Computed properties of IrRuGe (P-62m)

IrRuGe was modelled from IrPdGe (P-62m; itself made from PdNiSi by substitution) by replacing Pd by Ru.

We optimised the atoms and lattice with plane-wave r2SCAN in our DFT code, keeping the symmetry. We then ran PBEsol+SOC (VASP) on the result. For comparison we relaxed it with the hybrid HSE06 (our DFT code) and PBEsol (our DFT code).

Computing times, on virtual CPUs of a shared AMD EPYC server
Method | k-points | One run
r2SCAN (our DFT code) | 6×6×9 | 69 s on 1 CPU
r2SCAN (VASP) | 6×6×9 | not given
PBEsol (our DFT code) | 6×6×9 | 38 s on 1 CPU
PBEsol+SOC (VASP) | 6×6×9 | not given
TM (VASP) | 6×6×9 | not given
r2SCAN+SOC (our DFT code) | 6×6×9 | 70 s on 2 CPUs
HSE06 (our DFT code) | 6×6×9 | 76 s on 8 CPUs
PBEsol+DMFT (w2dynamics) | 12×8×8 | not given
One run is the wall time to compute the 9-atom cell from scratch, at fixed geometry with those k-points, plus any analysis of its bands, orbitals and charges, which differs between methods. DMFT's k-points and times are for primitive cells, which can have fewer atoms, and one run covers its bands and all the iterations of its loop.

A machine-learned potential finds that this structure, once disturbed, distorts and gains at least 35 meV per atom. HSE06 tends to make a metal's bands too wide and its moments too large, so a GGA is often nearer to measurement. The density of states is a broadened average over interpolated bands, and can be 20% or more from the value at the Fermi level itself.

{"space_group": "P-62m (No. 189)", "abc_angstrom": [6.27, 6.27, 3.85], "angles": [90, 90, 120], "sites": [["Ge", "2c", 0.3333, 0.6667, 0], ["Ge", "1b", 0, 0, 0.5], ["Ru", "3g", 0, 0.5991, 0.5], ["Ir", "3f", 0, 0.2572, 0]]}

Method | Formation energy (eV/atom) | Volume per atom (Å³) | Density of states at E_F (states/eV per atom) | Highest phonon at Γ (cm⁻¹)
r2SCAN | 0.009 | 14.57 | 1.01 | n/a
HSE06 | −0.104 | 14.38 | 0.46 | n/a
PBEsol | 0.015 | 14.39 | 1.13 | 304
PBEsol+SOC | n/a | n/a | 1.14 | n/a

It has no band gap in r2SCAN, and the states at the Fermi level are mainly Ru d and Ir d. It has none in HSE06 either. Local-orbital rev-vdW-DF2 in the program CP2K disagrees on the formation energy, giving 0.152 eV/atom. Dynamical mean-field theory (PBEsol+DMFT in w2dynamics; U = 4.7 eV and J = 0.62 eV on Ru d) describes the paramagnet at 600 K. Such results depend on U and J. The paramagnet is a Fermi liquid. It has a mass enhancement of 1.2 and no large unscreened d moment.

At 0 K, PBEsol finds it unstable against strain.